Relaxed structures from a DFT study of Ir on Zr's site in ZrO2 (P42/nmc)

They can include metastable forms and reference structures, such as a clean host or a free molecule. Learned potentials proposed many of the starting structures, and made any amorphous part.

A periodic cell (IrO40Zr19, charge +5, net moment 2 μB), relaxed in HSE06:
60
Lattice="3.6008 7.2017 -5.2272 3.6008 7.2017 5.2272 7.2017 -3.6008 -5.2272" pbc="T T T"
O 9.928 2.774 -8.151
O 8.009 4.401 -7.694
Zr 6.224 4.429 -6.645
Zr 9.731 4.42 -6.615
O 10.136 2.691 -5.501
O 6.346 2.769 -5.465
O 6.262 6.145 -5.54
O 13.441 9.988 -5.501
O 10.107 6.168 -5.436
O 8.117 0.913 -5.079
O 8.226 4.442 -5.091
O 11.849 8.106 -5.086
O 8.102 7.974 -4.979
Zr 4.477 6.211 -4.069
Zr 8.153 9.826 -4.055
Zr 8.096 -0.912 -4.035
Zr 8.129 2.675 -3.977
Zr 8.156 6.175 -3.975
Zr 11.682 9.95 -3.966
Zr 4.591 2.655 -3.914
Zr 11.674 6.553 -3.819
O 2.758 2.712 -2.975
O 6.319 6.49 -2.979
O 6.318 9.621 -3.019
O 9.863 9.734 -2.893
O 6.31 -1.064 -2.836
O 9.875 2.563 -2.836
O 6.371 2.689 -2.843
O 9.841 6.478 -2.789
O 8.113 0.739 -2.471
O 4.593 4.542 -2.516
O 8.11 4.511 -2.494
O 8.051 11.589 -2.533
O 11.786 8.143 -2.422
O 4.571 0.823 -2.324
O 4.546 8.083 -2.305
O 7.967 8.102 -2.227
Ir 6.255 8.089 -1.657
Zr 6.327 4.286 -1.4
Zr 2.814 4.487 -1.43
Zr 6.251 11.802 -1.364
Zr 6.4 0.722 -1.324
Zr 2.81 0.823 -1.254
Zr 9.76 4.569 -1.269
Zr 9.986 8.121 -1.212
O 6.073 9.476 -0.488
O 6.044 6.788 -0.427
O 6.375 2.558 -0.285
O 2.798 2.716 -0.346
O 9.977 6.256 -0.198
O 4.719 4.415 0.084
O 7.926 4.621 0.125
O 7.869 11.579 0.104
O 0.998 0.861 0.208
O 8.388 8.093 0.347
Zr 4.462 6.013 1.314
Zr 8.16 6.362 1.356
O 4.338 8.09 1.504
O 6.279 6.291 2.274
O 4.457 8.135 2.935

A periodic cell (IrO40Zr19, charge +4, net moment 3 μB), relaxed in HSE06:
60
Lattice="3.6008 7.2017 -5.2272 3.6008 7.2017 5.2272 7.2017 -3.6008 -5.2272" pbc="T T T"
O 9.991 2.909 -8.066
O 9.969 6.049 -8.052
O 7.971 4.455 -7.642
Zr 9.614 4.498 -6.483
O 6.182 6.22 -5.584
O 6.344 2.825 -5.482
O 13.475 9.938 -5.46
O 9.905 2.678 -5.4
O 9.848 6.326 -5.387
O 8.036 0.971 -5.022
O 8.14 4.531 -4.988
O 11.866 8.02 -4.997
O 7.976 8.094 -4.949
Zr 8.024 -0.815 -4.062
Zr 4.444 6.202 -4.113
Zr 8.043 2.733 -3.955
Zr 8.119 9.901 -4.016
Zr 4.562 2.655 -3.943
Zr 8.15 6.32 -3.941
Zr 11.719 9.929 -3.895
Zr 11.672 6.402 -3.76
O 6.161 6.741 -3.001
O 6.161 9.528 -2.96
O 2.753 2.672 -2.928
O 9.874 9.858 -2.899
O 6.318 2.716 -2.789
O 9.779 2.678 -2.763
O 9.901 6.418 -2.804
O 4.59 4.603 -2.477
O 7.923 11.603 -2.509
O 8.07 0.773 -2.417
O 8.036 4.667 -2.417
O 11.811 8.168 -2.391
O 4.494 0.739 -2.289
O 8.164 8.143 -2.308
Ir 6.433 8.102 -1.63
Zr 2.83 4.583 -1.378
Zr 9.743 11.683 -1.447
Zr 6.298 0.806 -1.328
Zr 2.665 0.919 -1.269
Zr 6.33 4.361 -1.288
Zr 9.846 4.543 -1.314
Zr 6.2 11.753 -1.289
Zr 9.992 8.158 -1.218
O 4.544 8.104 -1.061
O 6.645 6.638 -0.506
O 6.579 9.555 -0.463
O 2.738 2.817 -0.301
O 9.99 6.259 -0.259
O 6.316 2.587 -0.231
O 7.928 11.611 0.123
O 8.006 4.511 0.209
O 4.685 4.574 0.155
O 0.943 0.905 0.306
O 4.501 8.113 0.355
O 8.591 8.092 0.462
Zr 8.126 6.315 1.331
Zr 4.336 6.217 1.407
O 6.215 6.225 2.193
O 4.442 8.101 2.848

A periodic cell (IrO40Zr19, charge +3, net moment 2 μB), relaxed in HSE06:
60
Lattice="3.6008 7.2017 -5.2272 3.6008 7.2017 5.2272 7.2017 -3.6008 -5.2272" pbc="T T T"
O 9.976 2.871 -8.082
O 10.019 6.076 -8.003
O 8.024 4.465 -7.598
Zr 6.247 4.463 -6.513
Zr 9.788 4.459 -6.533
O 6.28 6.28 -5.561
O 13.428 9.963 -5.479
O 6.169 2.676 -5.449
O 10.034 2.723 -5.449
O 9.953 6.208 -5.371
O 8.086 0.962 -5.038
O 8.12 4.436 -5.04
O 4.373 4.489 -5.042
O 11.793 8.046 -4.964
O 8.098 8.073 -4.845
Zr 8.164 -0.815 -3.951
Zr 4.513 6.244 -3.992
Zr 8.044 6.211 -3.956
Zr 11.705 9.903 -3.963
Zr 8.094 9.961 -3.992
Zr 4.503 2.747 -3.882
Zr 8.104 2.7 -3.866
Zr 11.605 6.341 -3.789
O 6.281 5.929 -3.036
O 6.325 10.278 -3.036
O 2.685 2.583 -2.944
O 9.902 2.584 -2.87
O 6.304 2.818 -2.87
O 9.832 9.735 -2.854
O 9.787 6.53 -2.777
O 8.001 0.943 -2.377
O 4.428 4.422 -2.409
O 8.207 4.46 -2.379
O 11.786 8.14 -2.371
O 8.179 11.783 -2.408
O 4.617 0.838 -2.276
O 4.937 8.124 -2.141
O 7.667 8.089 -2.136
Zr 2.702 0.9 -1.376
Zr 6.319 4.404 -1.436
Zr 6.288 11.802 -1.435
Zr 2.759 4.536 -1.284
Zr 10.025 8.143 -1.306
Zr 6.339 0.817 -1.171
Zr 9.868 4.586 -1.172
Ir 6.303 8.103 -0.934
O 6.213 6.37 -0.397
O 6.377 9.835 -0.393
O 6.378 2.642 -0.252
O 2.726 2.719 -0.332
O 9.852 6.395 -0.143
O 4.628 4.511 0.184
O 8.009 4.56 0.261
O 0.907 0.929 0.381
O 4.76 8.142 0.395
O 7.837 8.062 0.398
Zr 4.502 6.255 1.344
Zr 8.204 6.263 1.44
O 6.319 6.421 2.28
O 4.387 8.166 2.951

A periodic cell (IrO40Zr19, charge +2, net moment 3 μB), relaxed in HSE06:
60
Lattice="3.6008 7.2017 -5.2272 3.6008 7.2017 5.2272 7.2017 -3.6008 -5.2272" pbc="T T T"
O 9.951 2.852 -8.101
O 10.004 6.114 -8.014
O 8.046 4.484 -7.584
Zr 9.844 4.461 -6.559
Zr 6.261 4.497 -6.512
O 6.304 6.316 -5.561
O 6.139 2.679 -5.487
O 10.065 2.721 -5.486
O 13.431 9.957 -5.498
O 9.992 6.192 -5.384
O 8.085 0.967 -5.026
O 8.12 4.432 -5.027
O 4.432 4.551 -5.028
O 11.765 8.061 -4.946
O 8.144 8.06 -4.829
Zr 4.52 6.287 -3.952
Zr 8.086 9.917 -3.951
Zr 11.705 9.903 -3.967
Zr 8.156 -0.808 -3.934
Zr 8.104 2.7 -3.86
Zr 4.492 2.802 -3.924
Zr 8.05 6.207 -3.935
Zr 11.618 6.349 -3.792
O 6.291 5.929 -3.053
O 6.314 10.276 -3.052
O 2.694 2.623 -2.943
O 9.919 2.597 -2.909
O 6.288 2.805 -2.909
O 9.858 9.754 -2.873
O 9.803 6.492 -2.788
O 8.008 0.955 -2.361
O 4.425 4.436 -2.402
O 8.2 4.449 -2.363
O 11.763 8.121 -2.357
O 8.182 11.768 -2.402
O 4.601 0.816 -2.256
O 4.859 8.117 -2.099
O 7.745 8.093 -2.094
Zr 2.701 0.9 -1.394
Zr 6.31 4.417 -1.423
Zr 6.298 11.789 -1.422
Zr 2.745 4.503 -1.284
Zr 9.966 8.141 -1.332
Zr 6.336 0.818 -1.173
Zr 9.872 4.585 -1.174
Ir 6.301 8.102 -0.883
O 6.186 6.268 -0.466
O 6.41 9.937 -0.462
O 6.375 2.648 -0.27
O 2.702 2.685 -0.332
O 9.813 6.411 -0.156
O 4.569 4.451 0.199
O 8.037 4.544 0.279
O 0.86 0.942 0.397
O 4.82 8.133 0.444
O 7.777 8.071 0.448
Zr 4.515 6.2 1.302
Zr 8.19 6.255 1.436
O 6.311 6.381 2.282
O 4.403 8.188 2.972

A periodic cell (IrO40Zr19, charge +1, net moment 2 μB), relaxed in HSE06:
60
Lattice="3.6008 7.2017 -5.2272 3.6008 7.2017 5.2272 7.2017 -3.6008 -5.2272" pbc="T T T"
O 9.931 2.764 -8.135
O 8.058 4.45 -7.576
Zr 6.251 4.474 -6.63
Zr 9.82 4.516 -6.426
O 9.843 2.629 -5.503
O 6.368 2.77 -5.506
O 6.258 6.214 -5.541
O 9.809 6.397 -5.473
O 13.514 9.914 -5.504
O 4.362 4.408 -5.026
O 11.813 8.07 -4.971
O 8.025 0.882 -4.941
O 8.19 4.515 -4.938
O 8.002 8.125 -4.853
Zr 8.099 2.698 -3.953
Zr 4.465 6.203 -4.008
Zr 8.139 9.999 -4.009
Zr 8.027 -0.899 -3.916
Zr 4.555 2.635 -3.918
Zr 8.176 6.302 -3.923
Zr 11.704 6.293 -3.9
Zr 11.704 9.905 -3.906
O 2.727 2.723 -2.961
O 6.334 2.718 -2.861
O 9.864 2.679 -2.856
O 6.287 6.469 -2.941
O 6.319 9.734 -2.945
O 9.877 9.849 -2.911
O 6.275 -0.979 -2.845
O 9.929 6.374 -2.842
O 8.105 0.808 -2.359
O 4.559 4.566 -2.42
O 8.095 4.589 -2.363
O 8.043 11.641 -2.42
O 4.486 0.895 -2.261
O 11.748 8.156 -2.349
O 8.119 8.042 -2.135
O 4.493 8.169 -2.119
Ir 6.305 8.104 -1.689
Zr 2.751 4.526 -1.399
Zr 6.312 0.919 -1.327
Zr 9.884 4.485 -1.33
Zr 6.32 4.568 -1.296
Zr 6.279 11.642 -1.296
Zr 2.701 0.899 -1.207
Zr 9.986 8.083 -1.199
O 6.32 6.576 -0.435
O 6.299 9.63 -0.435
O 6.301 2.692 -0.279
O 2.763 2.786 -0.318
O 10.007 6.204 -0.247
O 4.649 4.597 0.204
O 7.998 4.537 0.253
O 1.022 0.877 0.387
O 8.487 8.074 0.446
O 4.12 8.127 0.454
Zr 8.098 6.311 1.331
Zr 4.442 6.363 1.316
O 6.271 6.277 2.268
O 4.515 8.1 2.975

A periodic cell (IrO40Zr19, net moment 1 μB), relaxed in HSE06:
60
Lattice="3.6008 7.2017 -5.2272 3.6008 7.2017 5.2272 7.2017 -3.6008 -5.2272" pbc="T T T"
O 9.894 2.704 -8.144
O 8.086 4.487 -7.567
Zr 6.282 4.493 -6.605
Zr 9.861 4.522 -6.452
O 9.855 2.638 -5.52
O 6.361 2.762 -5.521
O 6.284 6.242 -5.521
O 9.826 6.388 -5.496
O 13.506 9.907 -5.515
O 4.394 4.447 -4.971
O 11.794 8.071 -4.958
O 8.041 0.883 -4.931
O 8.176 4.515 -4.93
O 8.033 8.125 -4.895
Zr 8.137 9.951 -3.95
Zr 8.03 -0.912 -3.912
Zr 4.536 2.647 -3.931
Zr 8.099 2.699 -3.946
Zr 4.463 6.253 -3.947
Zr 8.17 6.312 -3.918
Zr 11.718 6.283 -3.912
Zr 11.701 9.902 -3.931
O 6.27 -0.914 -2.872
O 2.726 2.737 -2.935
O 6.321 2.691 -2.886
O 9.879 2.714 -2.885
O 9.932 6.313 -2.871
O 6.301 6.455 -2.912
O 6.302 9.75 -2.911
O 9.909 9.904 -2.919
O 4.55 4.571 -2.363
O 8.051 11.635 -2.364
O 8.121 0.834 -2.341
O 4.47 0.903 -2.287
O 8.081 4.568 -2.343
O 8.168 8.088 -2.251
O 11.717 8.119 -2.339
O 4.438 8.117 -2.248
Ir 6.305 8.102 -1.663
Zr 2.717 4.509 -1.377
Zr 6.301 0.926 -1.344
Zr 9.896 4.475 -1.344
Zr 6.311 4.593 -1.264
Zr 6.29 11.609 -1.261
Zr 2.701 0.901 -1.219
Zr 9.945 8.079 -1.224
O 6.322 6.523 -0.374
O 6.305 9.68 -0.372
O 6.313 2.695 -0.289
O 2.74 2.76 -0.294
O 9.989 6.213 -0.27
O 0.985 0.877 0.337
O 8.022 4.53 0.266
O 4.621 4.558 0.258
O 4.17 8.12 0.407
O 8.444 8.083 0.409
Zr 8.08 6.318 1.312
Zr 4.459 6.354 1.299
O 6.272 6.266 2.292
O 4.531 8.1 2.944

A periodic cell (IrO40Zr19, charge -1), relaxed in HSE06:
60
Lattice="3.6008 7.2017 -5.2272 3.6008 7.2017 5.2272 7.2017 -3.6008 -5.2272" pbc="T T T"
O 9.925 2.761 -8.117
O 8.112 4.501 -7.551
Zr 10.031 4.497 -6.59
Zr 6.342 4.503 -6.494
O 6.325 6.344 -5.563
O 6.255 2.676 -5.523
O 9.954 2.723 -5.522
O 9.97 6.259 -5.5
O 13.512 9.899 -5.51
O 4.556 4.547 -4.972
O 8.134 0.913 -4.944
O 8.073 4.485 -4.943
O 8.143 8.079 -4.904
O 11.651 8.127 -4.916
Zr 4.476 2.779 -3.954
Zr 8.157 -0.875 -3.91
Zr 8.104 2.699 -3.908
Zr 4.524 6.328 -3.914
Zr 8.05 6.274 -3.91
Zr 11.666 6.344 -3.911
Zr 8.084 9.873 -3.915
Zr 11.704 9.901 -3.903
O 2.677 2.633 -2.953
O 6.288 5.956 -3.039
O 6.318 10.244 -3.039
O 6.351 -0.987 -2.888
O 6.276 2.733 -2.94
O 9.932 2.666 -2.939
O 9.857 6.385 -2.888
O 9.883 9.837 -2.89
O 4.406 4.416 -2.357
O 8.202 11.784 -2.358
O 4.549 0.869 -2.307
O 8.05 0.973 -2.317
O 8.159 4.427 -2.318
O 11.698 8.098 -2.324
O 4.693 8.086 -2.244
O 7.915 8.112 -2.244
Zr 2.704 0.899 -1.396
Zr 6.268 4.456 -1.406
Zr 9.778 8.104 -1.363
Zr 6.34 11.744 -1.407
Zr 6.309 0.895 -1.251
Zr 2.666 4.497 -1.266
Zr 9.9 4.501 -1.251
Ir 6.304 8.099 -0.874
O 6.284 6.142 -0.366
O 6.326 10.058 -0.365
O 2.681 2.655 -0.335
O 6.297 2.7 -0.283
O 9.84 6.341 -0.273
O 0.861 0.921 0.324
O 4.449 4.452 0.255
O 8.158 4.473 0.31
O 4.619 8.101 0.321
O 7.988 8.1 0.32
Zr 4.53 6.22 1.273
Zr 8.142 6.256 1.317
O 6.329 6.366 2.274
O 4.459 8.13 2.922

A periodic cell (IrO40Zr19, charge -2, net moment 1 μB), relaxed in HSE06:
60
Lattice="3.6008 7.2017 -5.2272 3.6008 7.2017 5.2272 7.2017 -3.6008 -5.2272" pbc="T T T"
O 9.846 2.351 -8.256
O 8.148 4.47 -7.545
Zr 6.302 4.534 -6.484
Zr 9.838 4.661 -6.443
O 9.846 2.775 -5.589
O 13.646 9.869 -5.558
O 6.429 2.718 -5.549
O 6.324 6.364 -5.478
O 9.823 6.445 -5.439
O 8.159 0.949 -4.958
O 11.699 8.145 -4.998
O 8.029 8.196 -5.02
O 4.722 4.481 -4.9
O 8.116 4.58 -4.919
Zr 8.039 -0.812 -4.011
Zr 4.472 2.684 -3.906
Zr 8.11 2.767 -3.931
Zr 4.527 6.27 -3.914
Zr 8.05 6.45 -3.906
Zr 11.624 6.4 -3.877
Zr 8.104 9.886 -3.884
Zr 11.685 9.924 -3.912
O 9.94 2.674 -2.961
O 6.31 -0.882 -2.867
O 6.297 2.629 -2.93
O 2.642 2.669 -2.91
O 6.331 6.047 -2.931
O 9.862 6.096 -2.904
O 6.224 9.805 -2.888
O 9.907 10.028 -2.904
O 8.266 8.1 -2.536
O 8.101 0.971 -2.385
O 11.578 8.009 -2.356
O 4.47 0.918 -2.335
O 4.481 4.381 -2.271
O 4.29 7.696 -2.323
O 8.089 11.691 -2.309
O 8.106 4.308 -2.249
Zr 6.295 0.996 -1.363
Zr 6.266 11.771 -1.351
Zr 2.682 0.951 -1.283
Zr 9.918 4.491 -1.319
Zr 2.647 4.559 -1.318
Zr 6.284 4.58 -1.321
Zr 9.79 8.131 -1.284
Ir 5.421 8.86 -1.297
O 2.605 2.727 -0.295
O 6.29 2.748 -0.263
O 10.009 6.304 -0.313
O 6.543 10.048 -0.241
O 6.335 6.11 -0.055
O 0.92 0.91 0.346
O 4.339 4.496 0.325
O 8.312 4.482 0.321
O 4.52 8.148 0.337
O 8.339 8.081 0.358
Zr 4.598 6.263 1.319
Zr 8.054 6.308 1.286
O 6.33 6.256 2.432
O 4.521 8.025 2.919

A periodic cell (IrO40Zr19, charge -3), relaxed in HSE06:
60
Lattice="3.6008 7.2017 -5.2272 3.6008 7.2017 5.2272 7.2017 -3.6008 -5.2272" pbc="T T T"
O 9.859 2.294 -8.292
O 8.187 4.465 -7.571
Zr 6.344 4.516 -6.471
Zr 9.867 4.664 -6.424
O 6.505 2.677 -5.593
O 9.742 2.747 -5.646
O 13.655 9.833 -5.582
O 6.354 6.357 -5.476
O 9.768 6.456 -5.431
O 8.018 8.192 -4.985
O 11.649 8.156 -5.004
O 8.139 0.858 -4.92
O 8.1 4.581 -4.914
O 4.82 4.455 -4.85
Zr 8.108 2.721 -3.967
Zr 8.052 -0.928 -3.931
Zr 4.519 6.262 -3.932
Zr 8.055 6.436 -3.887
Zr 11.648 6.377 -3.936
Zr 8.118 9.901 -3.903
Zr 11.69 9.917 -3.907
Zr 4.449 2.681 -3.848
O 9.943 2.72 -3.003
O 6.282 -0.799 -2.853
O 2.612 2.668 -2.861
O 6.302 2.665 -2.943
O 6.302 6.087 -2.912
O 9.893 6.089 -2.91
O 6.269 9.921 -2.884
O 9.909 10.072 -2.929
O 4.218 7.803 -2.455
O 8.278 8.103 -2.511
O 8.096 1.058 -2.381
O 11.563 8.02 -2.358
O 4.47 0.99 -2.306
O 8.102 4.355 -2.271
O 8.122 11.752 -2.275
O 4.471 4.361 -2.234
Zr 6.31 0.998 -1.364
Zr 9.927 4.44 -1.36
Zr 6.254 11.694 -1.374
Zr 2.69 0.944 -1.267
Zr 2.614 4.522 -1.304
Zr 6.291 4.583 -1.335
Zr 9.801 8.071 -1.257
Ir 5.379 8.966 -1.301
O 2.633 2.706 -0.268
O 6.254 2.766 -0.276
O 9.967 6.246 -0.294
O 6.329 6.115 -0.054
O 6.546 10.096 -0.144
O 0.945 0.882 0.269
O 8.295 4.452 0.295
O 4.427 8.119 0.303
O 4.306 4.522 0.356
O 8.338 8.085 0.379
Zr 8.087 6.28 1.26
Zr 4.641 6.268 1.36
O 6.389 6.269 2.44
O 4.545 7.984 2.892

A periodic cell (IrO40Zr19, charge +1), relaxed in HSE06:
60
Lattice="3.6008 7.2017 -5.2272 3.6008 7.2017 5.2272 7.2017 -3.6008 -5.2272" pbc="T T T"
O 9.89 2.76 -8.144
O 8.041 4.466 -7.568
Zr 6.247 4.508 -6.565
Zr 9.831 4.512 -6.518
O 9.936 2.679 -5.519
O 6.356 2.776 -5.5
O 6.294 6.257 -5.481
O 9.913 6.327 -5.49
O 13.502 9.908 -5.531
O 8.049 0.909 -4.965
O 4.411 4.471 -4.966
O 11.821 8.054 -4.96
O 8.204 4.52 -4.945
O 8.049 8.107 -4.879
Zr 8.045 -0.904 -3.961
Zr 4.462 6.281 -3.951
Zr 4.526 2.671 -3.907
Zr 8.088 2.709 -3.932
Zr 8.091 6.305 -3.895
Zr 11.694 6.289 -3.912
Zr 8.079 9.923 -3.913
Zr 11.666 9.889 -3.919
O 6.292 -0.988 -2.877
O 2.709 2.697 -2.898
O 6.322 2.743 -2.852
O 9.901 2.714 -2.916
O 9.888 6.409 -2.897
O 9.856 9.8 -2.886
O 6.25 6.417 -2.816
O 6.244 9.776 -2.821
O 8.101 0.866 -2.356
O 8.094 4.569 -2.35
O 4.504 8.088 -2.39
O 8.058 11.65 -2.368
O 4.495 0.889 -2.263
O 4.515 4.54 -2.348
O 11.722 8.122 -2.345
O 7.961 8.094 -2.217
Ir 6.186 8.1 -1.473
Zr 2.696 4.51 -1.359
Zr 2.677 0.905 -1.276
Zr 6.308 0.901 -1.313
Zr 6.313 4.527 -1.277
Zr 9.898 4.475 -1.336
Zr 6.29 11.64 -1.283
Zr 9.895 8.106 -1.243
O 6.335 2.666 -0.261
O 2.731 2.754 -0.253
O 9.976 6.235 -0.295
O 6.411 6.49 -0.309
O 6.425 9.709 -0.317
O 4.549 8.118 0.106
O 0.963 0.884 0.238
O 4.647 4.541 0.277
O 8.027 4.513 0.275
O 8.454 8.092 0.425
Zr 4.486 6.348 1.265
Zr 8.083 6.31 1.313
O 6.266 6.317 2.331
O 4.481 8.135 2.814

A periodic cell (IrO40Zr19, charge +5), relaxed in HSE06:
60
Lattice="3.6008 7.2017 -5.2272 3.6008 7.2017 5.2272 7.2017 -3.6008 -5.2272" pbc="T T T"
O 9.938 2.823 -8.176
O 7.985 4.398 -7.72
Zr 6.224 4.412 -6.645
Zr 9.706 4.421 -6.63
O 10.203 2.72 -5.543
O 6.338 2.756 -5.471
O 6.265 6.133 -5.539
O 13.453 9.949 -5.526
O 10.082 6.173 -5.436
O 8.152 0.936 -5.105
O 8.216 4.416 -5.11
O 11.844 8.087 -5.105
O 8.082 7.985 -4.946
Zr 8.116 -0.879 -4.072
Zr 4.47 6.162 -4.102
Zr 8.141 9.856 -4.062
Zr 8.153 6.143 -4.012
Zr 11.675 9.946 -3.997
Zr 4.562 2.628 -3.921
Zr 8.094 2.67 -3.93
Zr 11.671 6.557 -3.814
O 6.334 6.422 -2.957
O 9.884 2.517 -2.873
O 2.75 2.699 -2.939
O 6.33 2.749 -2.853
O 6.296 9.734 -2.941
O 9.846 9.704 -2.897
O 6.339 -1.103 -2.848
O 9.806 6.538 -2.806
O 8.083 11.593 -2.554
O 8.057 0.796 -2.5
O 8.137 4.49 -2.502
O 4.558 4.559 -2.539
O 11.801 8.164 -2.441
O 4.581 0.81 -2.303
O 4.594 8.066 -2.182
O 7.917 8.152 -2.143
Ir 6.258 8.071 -1.631
Zr 6.312 4.402 -1.42
Zr 2.817 4.493 -1.423
Zr 6.248 11.712 -1.42
Zr 2.804 0.819 -1.25
Zr 6.394 0.76 -1.299
Zr 9.757 4.536 -1.246
Zr 10.017 8.12 -1.217
O 6.088 6.647 -0.461
O 6.112 9.488 -0.447
O 6.385 2.596 -0.291
O 2.774 2.714 -0.32
O 10.021 6.255 -0.224
O 4.692 4.409 0.062
O 7.958 4.628 0.12
O 7.868 11.545 0.077
O 1.017 0.85 0.26
O 8.405 8.07 0.358
Zr 4.481 6.026 1.296
Zr 8.165 6.355 1.367
O 4.308 8.1 1.536
O 6.283 6.324 2.286
O 4.446 8.158 2.966

A periodic cell (IrO40Zr19, charge +6, net moment 3 μB), relaxed in HSE06:
60
Lattice="3.6008 7.2017 -5.2272 3.6008 7.2017 5.2272 7.2017 -3.6008 -5.2272" pbc="T T T"
O 9.864 2.809 -7.998
O 9.915 6.115 -7.976
O 7.977 4.415 -7.657
Zr 6.261 4.331 -6.582
Zr 9.768 4.454 -6.584
O 6.156 6.238 -5.585
O 10.156 2.746 -5.388
O 13.406 9.979 -5.403
O 6.328 2.724 -5.336
O 10.084 6.206 -5.318
O 8.215 4.448 -5.094
O 8.129 7.996 -5.066
O 8.159 0.927 -5.013
O 11.772 8.171 -5.02
O 6.314 6.137 -4.165
Zr 4.239 6.266 -4.024
Zr 8.093 9.822 -3.999
Zr 8.139 -0.884 -3.895
Zr 8.163 2.71 -3.905
Zr 8.44 6.191 -3.934
Zr 11.632 9.96 -3.899
Zr 4.664 2.755 -3.818
Zr 11.792 6.585 -3.756
O 2.833 2.717 -2.761
O 9.867 2.576 -2.747
O 6.418 2.764 -2.733
O 9.775 9.703 -2.749
O 6.443 9.768 -2.669
O 10.024 6.444 -2.645
O 4.662 0.908 -2.451
O 8.093 0.757 -2.413
O 4.625 4.666 -2.432
O 8.11 4.661 -2.407
O 7.816 7.585 -2.364
O 11.815 8.197 -2.355
O 8.12 11.68 -2.444
O 4.773 7.897 -2.2
Zr 2.92 0.992 -1.35
Zr 6.343 4.366 -1.258
Zr 2.833 4.568 -1.268
Ir 6.396 8.189 -1.292
Zr 6.259 11.746 -1.327
Zr 6.421 0.788 -1.239
Zr 10.005 8.111 -1.22
Zr 9.784 4.635 -1.119
O 6.153 6.547 -0.38
O 5.708 9.578 -0.265
O 6.346 2.624 -0.162
O 2.755 2.707 -0.153
O 9.837 6.413 -0.056
O 7.966 8.285 0.097
O 4.632 4.403 0.175
O 7.98 4.605 0.224
O 7.804 11.558 0.179
O 0.774 0.949 0.333
Zr 4.494 6.056 1.407
Zr 8.115 6.406 1.352
O 4.373 8.119 1.642
O 6.333 6.39 2.379
O 4.488 8.108 3.07

A periodic cell (IrO40Zr19, charge +7, net moment 2 μB), relaxed in DD-RSH-CAM:
60
Lattice="3.6008 7.2017 -5.2272 3.6008 7.2017 5.2272 7.2017 -3.6008 -5.2272" pbc="T T T"
O 9.874 2.814 -8.018
O 9.94 6.092 -7.952
O 7.966 4.411 -7.66
Zr 6.234 4.326 -6.601
Zr 9.728 4.425 -6.586
O 6.171 6.237 -5.589
O 10.174 2.739 -5.405
O 13.391 9.986 -5.422
O 6.319 2.736 -5.338
O 10.091 6.178 -5.312
O 8.222 4.439 -5.093
O 8.15 0.945 -5.013
O 8.121 7.989 -5.011
O 11.816 8.112 -5.011
O 6.313 6.135 -4.178
Zr 4.231 6.232 -4.056
Zr 8.431 6.167 -3.969
Zr 8.085 9.837 -3.989
Zr 8.143 -0.866 -3.922
Zr 8.144 2.704 -3.892
Zr 11.63 9.95 -3.906
Zr 4.648 2.734 -3.839
Zr 11.758 6.585 -3.707
O 9.868 2.579 -2.765
O 2.826 2.702 -2.795
O 6.403 2.763 -2.743
O 9.958 6.517 -2.654
O 9.781 9.711 -2.747
O 6.389 9.789 -2.727
O 8.106 11.679 -2.463
O 8.079 0.781 -2.416
O 4.667 0.889 -2.404
O 4.628 4.657 -2.438
O 8.101 4.681 -2.408
O 7.776 7.76 -2.276
O 11.829 8.188 -2.343
O 4.814 7.87 -2.165
Zr 6.254 11.785 -1.363
Zr 2.912 0.99 -1.344
Zr 6.345 4.298 -1.273
Zr 2.867 4.57 -1.284
Ir 6.357 8.156 -1.28
Zr 6.429 0.757 -1.225
Zr 10.056 8.136 -1.181
Zr 9.769 4.651 -1.103
O 6.111 6.595 -0.395
O 5.879 9.558 -0.313
O 6.38 2.587 -0.167
O 2.764 2.719 -0.18
O 9.86 6.411 -0.052
O 4.665 4.406 0.168
O 7.968 4.615 0.219
O 7.984 8.226 0.166
O 7.804 11.559 0.153
O 0.778 0.936 0.361
Zr 4.483 6.061 1.404
Zr 8.152 6.388 1.401
O 4.343 8.131 1.66
O 6.32 6.4 2.356
O 4.472 8.159 3.075

A periodic cell (IrO40Zr19, charge +6, net moment 1 μB), relaxed in DD-RSH-CAM:
60
Lattice="3.6008 7.2017 -5.2272 3.6008 7.2017 5.2272 7.2017 -3.6008 -5.2272" pbc="T T T"
O 9.867 2.798 -8.025
O 9.898 6.11 -7.985
O 7.975 4.369 -7.636
Zr 6.256 4.334 -6.599
Zr 9.76 4.431 -6.604
O 6.183 6.234 -5.575
O 10.164 2.728 -5.411
O 13.403 9.978 -5.425
O 6.339 2.741 -5.348
O 10.088 6.192 -5.329
O 8.243 4.443 -5.074
O 8.138 0.917 -4.986
O 8.121 7.991 -5.015
O 11.806 8.129 -5.001
O 6.314 6.139 -4.165
Zr 8.434 6.174 -3.958
Zr 4.233 6.251 -4.04
Zr 8.076 9.827 -3.98
Zr 8.129 -0.92 -3.861
Zr 8.153 2.688 -3.909
Zr 11.622 9.95 -3.9
Zr 4.663 2.745 -3.831
Zr 11.775 6.582 -3.727
O 9.872 2.564 -2.775
O 2.828 2.708 -2.795
O 6.412 2.779 -2.75
O 9.775 9.7 -2.757
O 9.978 6.504 -2.672
O 6.392 9.834 -2.739
O 8.072 0.773 -2.389
O 4.652 0.908 -2.407
O 4.626 4.667 -2.419
O 8.101 4.694 -2.39
O 8.124 11.688 -2.447
O 7.778 7.729 -2.287
O 11.825 8.177 -2.332
O 4.748 7.957 -2.232
Zr 6.262 11.758 -1.357
Zr 2.907 0.99 -1.338
Zr 6.343 4.343 -1.253
Zr 2.849 4.556 -1.276
Ir 6.355 8.173 -1.294
Zr 6.413 0.773 -1.23
Zr 10.03 8.121 -1.182
Zr 9.775 4.633 -1.111
O 6.167 6.555 -0.337
O 5.845 9.566 -0.307
O 6.372 2.604 -0.177
O 2.77 2.705 -0.187
O 9.837 6.391 -0.084
O 4.649 4.395 0.183
O 7.977 4.596 0.239
O 8.037 8.248 0.176
O 7.807 11.565 0.174
O 0.783 0.933 0.318
Zr 8.096 6.435 1.325
Zr 4.501 6.056 1.393
O 4.36 8.124 1.641
O 6.327 6.384 2.39
O 4.475 8.147 3.055
